Relaxed structures: MgHg3S4

In MgHg3S4, every S atom was replaced by Se or Te. Each began in the structure of MgHg3S4, and the atoms and the lattice relaxed within its symmetry.

MgHg3S4 (P-43m), relaxed in LDA (Quantum ESPRESSO):
{"group": "P-43m", "cell": {"a": 5.762}, "sites": [["Hg", "3c", 0, 0.5, 0.5], ["Mg", "1a", 0, 0, 0], ["S", "4e", 0.2434, 0.2434, 0.2434]]}

MgHg3S4 (P-43m), relaxed in r2SCAN+rVV10 (VASP):
{"group": "P-43m", "cell": {"a": 5.838}, "sites": [["Hg", "3c", 0, 0.5, 0.5], ["Mg", "1a", 0, 0, 0], ["S", "4e", 0.2416, 0.2416, 0.2416]]}

MgHg3Se4 (P-43m), relaxed in LDA (Quantum ESPRESSO):
{"group": "P-43m", "cell": {"a": 6.021}, "sites": [["Hg", "3c", 0, 0.5, 0.5], ["Mg", "1a", 0, 0, 0], ["Se", "4e", 0.2449, 0.2449, 0.2449]]}

MgHg3Se4 (P-43m), relaxed in r2SCAN+rVV10 (VASP):
{"group": "P-43m", "cell": {"a": 6.1}, "sites": [["Hg", "3c", 0, 0.5, 0.5], ["Mg", "1a", 0, 0, 0], ["Se", "4e", 0.2431, 0.2431, 0.2431]]}

MgHg3Te4 (P-43m), relaxed in r2SCAN+rVV10 (VASP):
{"group": "P-43m", "cell": {"a": 6.513}, "sites": [["Hg", "3c", 0, 0.5, 0.5], ["Mg", "1a", 0, 0, 0], ["Te", "4e", 0.2469, 0.2469, 0.2469]]}

MgHg3Se4 (P-43m), held on the lattice of MgHg3S4, relaxed in r2SCAN (VASP):
{"group": "P-43m", "cell": {"a": 5.863}, "sites": [["Hg", "3c", 0, 0.5, 0.5], ["Mg", "1a", 0, 0, 0], ["Se", "4e", 0.2415, 0.2415, 0.2415]]}

MgHg3Se4 (P-43m), held on the lattice of MgHg3S4, relaxed in PBEsol (VASP):
{"group": "P-43m", "cell": {"a": 5.826}, "sites": [["Hg", "3c", 0, 0.5, 0.5], ["Mg", "1a", 0, 0, 0], ["Se", "4e", 0.2426, 0.2426, 0.2426]]}

MgHg3Se4 (P-43m), held on the lattice of MgHg3S4, relaxed in LDA (Quantum ESPRESSO):
{"group": "P-43m", "cell": {"a": 5.762}, "sites": [["Hg", "3c", 0, 0.5, 0.5], ["Mg", "1a", 0, 0, 0], ["Se", "4e", 0.2424, 0.2424, 0.2424]]}

MgHg3Se4 (P-43m), held on the lattice of MgHg3S4, relaxed in r2SCAN+rVV10 (VASP):
{"group": "P-43m", "cell": {"a": 5.838}, "sites": [["Hg", "3c", 0, 0.5, 0.5], ["Mg", "1a", 0, 0, 0], ["Se", "4e", 0.2414, 0.2414, 0.2414]]}
